Relaxed structures: Ag3AsO4

Biaxial strain was applied to Ag3AsO4 in the (001) plane. Positive strain is tensile. The atoms and the rest of the lattice relaxed, so that the only stress is the imposed one.

Ag3AsO4 (P-43n), +1% biaxial strain in the (001) plane, relaxed in r2SCAN (doubtful: two programs disagree under PBEsol):
{"group": "P-42c", "cell": {"a": 6.201, "c": 6.061}, "sites": [["Ag", "2e", 0, 0, 0], ["Ag", "4h", 0.2533, 0.5, 0.75], ["As", "2d", 0, 0.5, 0.25], ["O", "8n", 0.1582, 0.34, 0.0888]]}

Ag3AsO4 (P-43n), +1% biaxial strain in the (001) plane, relaxed in PBEsol (doubtful: two programs disagree under PBEsol):
{"group": "P-42c", "cell": {"a": 6.153, "c": 6.008}, "sites": [["Ag", "2e", 0, 0, 0], ["Ag", "4h", 0.2538, 0.5, 0.75], ["As", "2d", 0, 0.5, 0.25], ["O", "8n", 0.1608, 0.3371, 0.0861]]}

Ag3AsO4 (P-43n), +2% biaxial strain in the (001) plane, relaxed in r2SCAN:
{"group": "P-42c", "cell": {"a": 6.262, "c": 5.982}, "sites": [["Ag", "2e", 0, 0, 0], ["Ag", "4h", 0.2597, 0.5, 0.75], ["As", "2d", 0, 0.5, 0.25], ["O", "8n", 0.1563, 0.34, 0.0877]]}

Ag3AsO4 (P-43n), +2% biaxial strain in the (001) plane, relaxed in PBEsol:
{"group": "P-42c", "cell": {"a": 6.214, "c": 5.915}, "sites": [["Ag", "2e", 0, 0, 0], ["Ag", "4h", 0.2669, 0.5, 0.75], ["As", "2d", 0, 0.5, 0.25], ["O", "8n", 0.1588, 0.3366, 0.0849]]}

Ag3AsO4 (P-43n), +3% biaxial strain in the (001) plane, relaxed in r2SCAN:
{"group": "P-42c", "cell": {"a": 6.324, "c": 5.9}, "sites": [["Ag", "2e", 0, 0, 0], ["Ag", "4h", 0.2672, 0.5, 0.75], ["As", "2d", 0, 0.5, 0.25], ["O", "8n", 0.1546, 0.3402, 0.0866]]}

Ag3AsO4 (P-43n), +3% biaxial strain in the (001) plane, relaxed in PBEsol:
{"group": "P-42c", "cell": {"a": 6.275, "c": 5.834}, "sites": [["Ag", "2e", 0, 0, 0], ["Ag", "4h", 0.2716, 0.5, 0.75], ["As", "2d", 0, 0.5, 0.25], ["O", "8n", 0.1569, 0.3366, 0.0838]]}

Ag3AsO4 (P-43n), +3% biaxial strain in the (001) plane, other dimensions held, relaxed in r2SCAN:
{"group": "P-42c", "cell": {"a": 6.324, "c": 6.139}, "sites": [["Ag", "2e", 0, 0, 0], ["Ag", "4h", 0.2405, 0.5, 0.75], ["As", "2d", 0, 0.5, 0.25], ["O", "8n", 0.1553, 0.3428, 0.0896]]}

Ag3AsO4 (P-43n), +3% biaxial strain in the (001) plane, other dimensions held, relaxed in PBEsol:
{"group": "P-42c", "cell": {"a": 6.275, "c": 6.092}, "sites": [["Ag", "2e", 0, 0, 0], ["Ag", "4h", 0.231, 0.5, 0.75], ["As", "2d", 0, 0.5, 0.25], ["O", "8n", 0.158, 0.3406, 0.0862]]}
